Relaxed structures: Ta2O5

The amount of Cr in Ta2O5 was varied, by putting it in place of one Ta atom in cells of 56, 28 and 14 atoms. In each cell the atoms and the lattice relaxed.

Cr substituting for Ta in Ta2O5 (Pmmn), 6.25% Cr, spin-polarized, relaxed in HSE06:
56
Lattice="0 0.0049 7.7541 7.6497 0.0024 3.8771 0 12.8749 0.0083" pbc="T T T"
O 0.037 4.098 0.024
O 1.912 4.441 1.803
O 0.021 1.948 1.889
O 1.912 8.303 1.974
Ta 3.836 1.902 3.728
Ta 3.829 10.992 3.743
O 3.829 0.019 3.843
O 1.912 2.425 3.864
O 5.749 2.397 3.856
O 0.013 4.085 3.893
O 3.812 4.085 3.893
O 1.912 6.378 3.863
O 5.745 6.453 3.905
O 0.004 8.83 3.896
O 3.821 8.83 3.896
O 1.912 10.482 3.865
O 5.75 10.495 3.867
Ta 5.784 4.582 4.013
Ta 1.912 8.295 3.981
Ta 5.755 8.343 4.029
Ta 1.912 4.528 4.241
O 0.022 1.951 5.764
O 3.803 1.951 5.764
O 1.912 8.265 5.842
O 3.83 10.98 5.776
O 7.643 10.978 5.778
O 5.74 4.518 5.86
O 5.744 8.364 5.864
O 1.912 4.526 5.998
Ta 0.011 1.924 7.605
Ta 3.814 1.924 7.605
Ta 7.639 1.905 7.605
Ta 0.034 11.002 7.62
Ta 3.791 11.002 7.62
Ta 7.645 10.995 7.62
O 0.064 0.029 7.72
O 3.761 0.029 7.72
O 7.645 0.021 7.72
O 5.726 2.4 7.733
O 1.912 2.495 7.747
O 1.912 10.483 7.737
O 5.724 10.497 7.744
O 3.788 4.103 7.778
O 1.912 6.308 7.833
O 5.729 6.455 7.782
O 0.021 8.799 7.763
O 3.803 8.799 7.763
Ta 5.69 4.584 7.891
Ta 1.912 8.157 7.865
Ta 5.72 8.345 7.906
Cr 1.912 4.453 8
O 3.804 1.953 9.643
O 5.735 4.52 9.737
O 5.731 8.366 9.742
O 3.832 10.98 9.655
O 7.644 10.983 9.653

Cr substituting for Ta in Ta2O5 (Pmmn), 6.25% Cr, spin-polarized, relaxed in PBEsol:
56
Lattice="0 0.0069 7.7412 7.659 0.0034 3.8706 0 12.8837 0.0117" pbc="T T T"
O 1.915 4.433 1.836
O 0.022 1.963 1.89
O 1.915 8.325 1.961
O 3.837 0.02 3.84
Ta 3.842 1.911 3.756
O 1.915 6.388 3.847
Ta 3.834 11 3.785
O 1.915 2.418 3.863
O 5.758 2.393 3.853
O 0.01 4.093 3.881
O 3.82 4.093 3.881
O 5.751 6.457 3.894
Ta 1.915 8.305 3.925
O 0.004 8.832 3.887
O 3.825 8.832 3.887
O 1.915 10.496 3.868
O 5.758 10.51 3.866
Ta 5.793 4.58 3.97
Ta 5.761 8.351 3.979
Ta 1.915 4.529 4.202
O 0.021 1.966 5.759
O 3.808 1.966 5.759
O 5.744 4.501 5.844
O 1.915 8.274 5.826
O 5.751 8.383 5.847
O 3.838 10.979 5.777
O 7.653 10.974 5.778
O 1.915 4.523 5.981
Ta 0.016 1.93 7.627
Ta 3.813 1.93 7.627
Ta 7.647 1.914 7.627
O 0.078 0.03 7.712
O 3.751 0.03 7.712
O 7.652 0.024 7.71
O 5.73 2.396 7.724
O 1.915 2.497 7.736
O 0.02 8.804 7.747
O 3.809 8.804 7.747
O 1.915 10.478 7.727
O 5.731 10.514 7.737
Ta 0.033 11.009 7.655
Ta 3.796 11.009 7.655
Ta 7.654 11.004 7.655
O 0.04 4.119 7.763
O 3.789 4.119 7.763
Ta 5.695 4.583 7.841
O 1.915 6.31 7.82
O 5.737 6.461 7.765
Ta 1.915 8.174 7.802
Ta 5.728 8.355 7.85
Cr 1.915 4.47 7.983
O 3.807 1.97 9.631
O 3.835 10.977 9.649
O 7.651 10.982 9.648
O 5.744 4.505 9.715
O 5.738 8.386 9.718

Cr substituting for Ta in Ta2O5 (Pmmn), 6.25% Cr, spin-polarized, relaxed in r2SCAN:
56
Lattice="0 0.0054 7.7569 7.6557 0.0027 3.8784 0 12.8982 0.0092" pbc="T T T"
O 0.036 4.113 0.024
O 1.914 4.43 1.836
O 0.022 1.961 1.889
O 1.914 8.335 1.972
Ta 3.839 1.906 3.739
O 3.833 0.019 3.844
Ta 3.832 11.014 3.758
O 1.914 2.421 3.871
O 5.754 2.396 3.859
O 0.011 4.097 3.89
O 3.817 4.097 3.89
O 1.914 6.394 3.856
O 5.747 6.465 3.906
O 0.005 8.841 3.897
O 3.823 8.841 3.897
O 1.914 10.507 3.872
O 5.755 10.52 3.87
Ta 5.787 4.591 4.004
Ta 1.914 8.309 3.967
Ta 5.759 8.358 4.017
Ta 1.914 4.537 4.224
O 0.02 1.965 5.766
O 3.808 1.965 5.766
O 1.914 8.28 5.845
O 3.835 10.991 5.779
O 7.65 10.987 5.781
O 5.742 4.514 5.861
O 5.749 8.39 5.865
O 1.914 4.531 5.994
Ta 0.013 1.928 7.618
Ta 3.815 1.928 7.618
Ta 7.645 1.909 7.618
Ta 0.033 11.024 7.637
Ta 3.795 11.024 7.637
Ta 7.652 11.017 7.637
O 0.069 0.029 7.723
O 3.759 0.029 7.723
O 7.651 0.021 7.722
O 5.73 2.399 7.737
O 1.914 2.492 7.749
O 1.914 10.501 7.739
O 5.729 10.523 7.749
O 3.792 4.118 7.781
O 1.914 6.319 7.845
O 5.737 6.468 7.784
O 0.021 8.812 7.763
O 3.807 8.812 7.763
Ta 5.696 4.593 7.882
Ta 1.914 8.178 7.853
Ta 5.725 8.361 7.895
Cr 1.914 4.468 8.007
O 3.806 1.967 9.646
O 5.742 4.517 9.74
O 5.734 8.393 9.744
O 3.833 10.989 9.659
O 7.649 10.994 9.658

Cr substituting for Ta in Ta2O5 (Pmmn), 6.25% Cr, spin-polarized, relaxed in r2SCAN+rVV10:
56
Lattice="0 0.0063 7.7374 7.6421 0.0032 3.8687 0 12.8777 0.0107" pbc="T T T"
O 0.038 4.109 0.025
O 1.911 4.415 1.842
O 0.024 1.966 1.883
O 1.911 8.337 1.965
Ta 3.832 1.906 3.738
O 3.826 0.02 3.834
O 1.911 6.384 3.834
Ta 3.825 10.997 3.763
O 1.911 2.418 3.863
O 5.744 2.392 3.85
O 0.011 4.092 3.878
O 3.81 4.092 3.878
O 5.734 6.455 3.895
Ta 1.911 8.296 3.941
O 0.005 8.827 3.888
O 3.816 8.827 3.888
O 1.911 10.492 3.867
O 5.745 10.505 3.863
Ta 5.778 4.582 3.983
Ta 5.748 8.346 3.999
Ta 1.911 4.531 4.212
O 0.02 1.968 5.75
O 3.801 1.968 5.75
O 5.73 4.498 5.846
O 1.911 8.265 5.829
O 3.831 10.971 5.767
O 7.638 10.964 5.768
O 5.741 8.382 5.852
O 1.911 4.528 5.983
Ta 0.014 1.925 7.607
Ta 3.807 1.925 7.607
Ta 7.631 1.909 7.607
Ta 0.033 11.005 7.631
Ta 3.788 11.005 7.631
Ta 7.638 11 7.631
O 0.076 0.03 7.705
O 3.745 0.03 7.705
O 7.637 0.023 7.703
O 5.719 2.395 7.719
O 1.911 2.49 7.728
O 0.02 8.798 7.742
O 3.801 8.798 7.742
O 1.911 10.479 7.718
O 5.718 10.508 7.731
O 3.783 4.115 7.762
O 1.911 6.307 7.835
O 5.729 6.458 7.764
Ta 1.911 8.165 7.818
Ta 5.685 4.586 7.852
Ta 5.715 8.349 7.867
Cr 1.911 4.461 7.991
O 3.797 1.972 9.621
O 3.825 10.967 9.637
O 7.632 10.974 9.636
O 5.734 4.501 9.715
O 5.723 8.386 9.72

Cr substituting for Ta in Ta2O5 (Pmmn), 12.5% Cr, spin-polarized, relaxed in HSE06:
28
Lattice="-3.8167 -0.0028 -3.8876 3.8167 -0.0028 -3.8876 0 -12.7471 -0.0102" pbc="T T T"
O 0.001 -8.663 -7.749
O 0.007 -10.79 -5.907
O 0.008 -1.881 -5.89
O -1.908 -4.58 -5.806
O 1.908 -4.509 -5.805
O -1.908 -8.25 -5.638
Ta -0.014 -10.824 -4.072
Ta -0.017 -1.869 -4.054
O -0.04 -12.712 -3.943
O -1.908 -10.286 -3.929
O 1.908 -10.332 -3.916
O -0.001 -8.66 -3.862
O 1.908 -6.425 -3.938
O -3.809 -4.045 -3.89
O -0.008 -4.045 -3.89
O -1.908 -2.382 -3.93
O 1.908 -2.375 -3.904
O -1.908 -6.5 -3.797
Ta -1.908 -4.638 -3.756
Ta 1.908 -4.527 -3.763
Cr -1.908 -8.305 -3.646
Ta 1.908 -8.247 -3.514
O -1.908 -8.377 -2.089
O -0.007 -10.787 -2.02
O -0.008 -1.878 -2.003
Ta 0.014 -10.821 -0.184
Ta 0.017 -1.866 -0.166
O 0.04 -12.709 -0.055

Cr substituting for Ta in Ta2O5 (Pmmn), 12.5% Cr, spin-polarized, relaxed in PBEsol:
28
Lattice="-3.821 -0.0052 -3.8739 3.821 -0.0052 -3.8739 0 -12.7637 -0.0179" pbc="T T T"
O 0.007 -8.672 -7.733
O 0.008 -10.799 -5.894
O 0.019 -1.896 -5.862
O -1.911 -4.593 -5.799
O 1.911 -4.504 -5.801
O -1.911 -8.272 -5.631
Ta -0.017 -10.836 -4.037
Ta -0.017 -1.874 -3.986
O -3.771 -12.73 -3.934
O -0.05 -12.73 -3.934
O 1.911 -10.357 -3.906
O -1.911 -10.307 -3.921
O -0.007 -8.667 -3.859
O 1.911 -6.434 -3.942
O -3.814 -4.054 -3.885
O -0.007 -4.054 -3.885
O -1.911 -2.393 -3.925
O 1.911 -2.374 -3.879
O -1.911 -6.514 -3.787
Ta -1.911 -4.641 -3.805
Ta 1.911 -4.534 -3.812
Cr -1.911 -8.313 -3.644
Ta 1.911 -8.266 -3.542
O -1.911 -8.402 -2.052
O -0.008 -10.794 -2.02
O -0.019 -1.891 -1.988
Ta 0.017 -10.83 -0.163
Ta 0.017 -1.869 -0.112

Cr substituting for Ta in Ta2O5 (Pmmn), 12.5% Cr, spin-polarized, relaxed in r2SCAN:
28
Lattice="-3.82 -0.0038 -3.8844 3.82 -0.0038 -3.8844 0 -12.7739 -0.0133" pbc="T T T"
O 0.003 -8.679 -7.749
O 0.018 -10.807 -5.907
O 0.021 -1.895 -5.884
O -1.91 -4.599 -5.804
O 1.91 -4.497 -5.806
O -1.91 -8.263 -5.643
Ta -0.014 -10.848 -4.064
O 1.91 -6.436 -3.955
Ta -0.016 -1.872 -4.031
O -0.043 -12.74 -3.943
O 1.91 -10.362 -3.902
O -1.91 -10.317 -3.937
O -0.003 -8.675 -3.865
O -3.813 -4.057 -3.891
O -0.007 -4.057 -3.891
O -1.91 -2.387 -3.939
O 1.91 -2.375 -3.887
O -1.91 -6.515 -3.778
Ta -1.91 -4.646 -3.776
Ta 1.91 -4.539 -3.784
Cr -1.91 -8.322 -3.642
Ta 1.91 -8.263 -3.532
O -1.91 -8.42 -2.059
O -0.018 -10.803 -2.023
O -0.021 -1.891 -2
Ta 0.014 -10.844 -0.179
O 0.043 -12.736 -0.059
Ta 0.016 -1.868 -0.146

Cr substituting for Ta in Ta2O5 (Pmmn), 12.5% Cr, spin-polarized, relaxed in r2SCAN+rVV10:
28
Lattice="-3.8124 -0.004 -3.873 3.8124 -0.004 -3.873 0 -12.7515 -0.014" pbc="T T T"
O 0.005 -8.661 -7.727
O 0.039 -10.782 -5.893
O 0.042 -1.895 -5.868
O -1.906 -4.611 -5.79
O 1.906 -4.462 -5.792
O -1.906 -8.23 -5.624
Ta -0.013 -10.828 -4.046
O 1.906 -6.426 -3.974
O -1.906 -2.387 -3.95
Ta -0.015 -1.871 -4.008
O -3.765 -12.717 -3.933
O -0.047 -12.717 -3.933
O -1.906 -10.297 -3.947
O 1.906 -10.346 -3.87
O -0.005 -8.657 -3.854
O -3.805 -4.051 -3.882
O -0.007 -4.051 -3.882
O 1.906 -2.371 -3.855
Ta -1.906 -4.64 -3.776
Ta 1.906 -4.534 -3.787
O -1.906 -6.507 -3.743
Cr -1.906 -8.311 -3.627
Ta 1.906 -8.247 -3.526
O -0.039 -10.778 -2.02
O -1.906 -8.429 -2.044
O -0.042 -1.891 -1.995
Ta 0.013 -10.824 -0.173
Ta 0.015 -1.867 -0.135

Cr substituting for Ta in Ta2O5 (Pmmn), 25% Cr, spin-polarized, relaxed in HSE06:
14
Lattice="-3.7881 0 0 0 -0.0095 -3.9202 0 -12.5122 -0.0308" pbc="T T T"
O 0 -8.448 -3.889
Ta 0 -1.839 -3.763
Cr -1.894 -8.137 -3.538
O 0 -10.555 -2.044
O -1.894 -8.155 -2.015
O -1.894 -4.543 -2.033
O 0 -1.846 -1.938
Ta 0 -10.553 -0.224
Ta -1.894 -4.552 -0.204
O 0 -12.446 -0.039
O -1.894 -10.023 -0.044
O -1.894 -6.428 -0.049
O 0 -4.004 -0.039
O -1.894 -2.361 -0.011

Cr substituting for Ta in Ta2O5 (Pmmn), 25% Cr, spin-polarized, relaxed in PBEsol:
14
Lattice="-3.7862 0 0 0 -0.011 -3.9001 0 -12.5683 -0.0354" pbc="T T T"
O 0 -8.489 -3.877
Ta 0 -1.842 -3.79
Cr -1.893 -8.165 -3.541
O 0 -10.607 -2.049
O -1.893 -8.207 -1.982
O -1.893 -4.567 -2.024
O 0 -1.863 -1.935
Ta 0 -10.598 -0.204
Ta -1.893 -4.562 -0.164
O 0 -12.503 -0.052
O -1.893 -10.075 -0.052
O -1.893 -6.45 -0.038
O 0 -4.016 -0.038
O -1.893 -2.373 -0.02

Cr substituting for Ta in Ta2O5 (Pmmn), 25% Cr, spin-polarized, relaxed in r2SCAN:
14
Lattice="-3.7893 0 0 0 -0.0115 -3.914 0 -12.5591 -0.0368" pbc="T T T"
O 0 -8.481 -3.893
Ta 0 -1.844 -3.775
Cr -1.895 -8.165 -3.545
O 0 -10.594 -2.054
O -1.895 -8.202 -1.994
O -1.895 -4.554 -2.034
O 0 -1.86 -1.937
Ta 0 -10.596 -0.222
Ta -1.895 -4.564 -0.191
O 0 -12.494 -0.05
O -1.895 -10.072 -0.049
O -1.895 -6.445 -0.045
O 0 -4.017 -0.04
O -1.895 -2.366 -0.017

Cr substituting for Ta in Ta2O5 (Pmmn), 25% Cr, spin-polarized, relaxed in r2SCAN+rVV10:
14
Lattice="-3.781 0 0 0 -0.0115 -3.9026 0 -12.543 -0.0371" pbc="T T T"
O 0 -8.466 -3.882
Ta 0 -1.842 -3.772
Cr -1.89 -8.155 -3.532
O 0 -10.576 -2.053
O -1.89 -8.195 -1.98
O -1.89 -4.546 -2.032
O 0 -1.861 -1.931
Ta 0 -10.582 -0.219
Ta -1.89 -4.559 -0.185
O 0 -12.477 -0.052
O -1.89 -10.059 -0.049
O -1.89 -6.438 -0.045
O 0 -4.011 -0.04
O -1.89 -2.364 -0.019
